Mn3Au11 (C2/m)

The starting structure is a calculated one from the Materials Cloud three-dimensional crystals database, as copied in the data set Massive Atomic Diversity.

Method
Structure relaxed by PBEsol in the program VASP. Also run on that structure: r2SCAN (GPAW). Relaxed separately: the machine-learned potential SevenNet-l3i5.

Computing times, on virtual CPUs of a shared Intel Xeon server
Method | k-points | One run
PBEsol (VASP) | 8×8×2 | not given
r2SCAN (GPAW) | 8×8×2 | 11 min on 8 CPUs
MS-PBEl (VASP) | 8×8×2 | not given
SevenNet-l3i5 | n/a | under 1 s on 1 CPU
PBEsol+DMFT (w2dynamics) | 10×10×4 | not given
One run is the wall time to compute the 14-atom cell from scratch, at fixed geometry with those k-points, plus any analysis of its bands, orbitals and charges, which differs between methods. DMFT's k-points and times are for primitive cells, which can have fewer atoms, and one run covers its bands and all the iterations of its loop.

The formation energy's elemental references include antiferromagnetic fcc Mn. The density of states is a broadened average over interpolated bands, and can be 20% or more from the value at the Fermi level itself. The spins were started parallel, and another order may lie lower.

Structure
Monoclinic, C2/m (No. 12), with a = 9.104 Å, b = 3.950 Å, c = 12.845 Å, β = 97.8°
Mn 2a (0, 0, 0), 4i (0.571, 0, 0.3560)
Au 2c (0, 0, 1/2), 4i (0.140, 0, 0.2166), 4i (0.141, 0, 0.7112), 4i (0.285, 0, 0.4292), 4i (0.712, 0, 0.0694), 4i (0.431, 0, 0.1419)

Properties
Property | PBEsol | SevenNet-l3i5 | r2SCAN
Formation energy (eV/atom) | −0.059 | −0.070 | n/a
Spin moment per atom (μB) | 0.89 | n/a | 0.92
Volume per atom (Å³) | 16.34 | 17.18 | n/a
Bulk modulus (GPa) | n/a | 83 | n/a
Density of states within 0.4 eV of E_F (states/eV per atom) | 0.32 | n/a | 0.27

It has no band gap in PBEsol, and the states at the Fermi level are mainly Au d and Mn d. Dynamical mean-field theory (PBEsol+DMFT in w2dynamics; U = 6 eV and J = 0.76 eV on Mn d) describes the paramagnet at 600 K. Such results depend on U and J. The paramagnet is a bad metal, in which d electrons of Mn scatter too strongly to form quasiparticles, so it has no mass enhancement. It has unscreened d moments of up to 3.9 μB.

Stability
At 0 K, SevenNet-l3i5 finds a vibration that is very soft or unstable.